Crystal record: K2BaHfO4 (C2/m)

This crystal was built from K2BaTiO4 (C2/m; itself made from RbYO2 by substitution) by replacing Ti by Hf.

We optimised the atoms and lattice with plane-wave PBEsol in VASP, keeping the symmetry. We then ran r2SCAN (VASP) on the result. For comparison we relaxed it with the machine-learned potential MACE-MPA-0.

Computing times, on virtual CPUs of a shared server
Method | k-points | One run
PBEsol (VASP) | 8×4×8 | 4.2 min on 1 CPU
r2SCAN (VASP) | 8×4×8 | 6.9 min on 2 CPUs
MACE-MPA-0 | n/a | under 1 s on 1 CPU
One run is the wall time to compute the 8-atom cell from scratch, at fixed geometry with those k-points, plus any analysis of its bands, orbitals and charges, which differs between methods.

A machine-learned potential finds that this structure, once disturbed, distorts and gains at least 21 meV per atom.

data_K2BaHfO4
_symmetry_space_group_name_H-M 'C2/m'
_symmetry_Int_Tables_number 12
_cell_length_a 12.47
_cell_length_b 3.393
_cell_length_c 6.518
_cell_angle_alpha 90
_cell_angle_beta 99.55
_cell_angle_gamma 90
loop_
_atom_site_label
_atom_site_fract_x
_atom_site_fract_y
_atom_site_fract_z
O1 0.0894 0 0.9019
O2 0.5976 0 0.2879
K1 0.245 0 0.2274
Hf1 0 0.5 0
Ba1 0 0 0.5

K has 5 O at 2.58 to 2.90 Å; Ba has 6 O at 2.61 to 2.67 Å; Hf has 6 O at 2.06 to 2.18 Å.

At 0 K, MACE-MPA-0 finds it unstable, with imaginary vibration at the zone centre (down to 102i cm⁻¹).

Property | PBEsol | MACE-MPA-0 | r2SCAN
Band gap (eV) | 3.07 | n/a | 3.65
Formation energy (eV/atom) | −2.538 | −2.571 | n/a
Volume per atom (Å³) | 17.00 | 17.84 | n/a
Bulk modulus (GPa) | n/a | 56 | n/a

In PBEsol the gap is direct; the valence edge is mainly O p.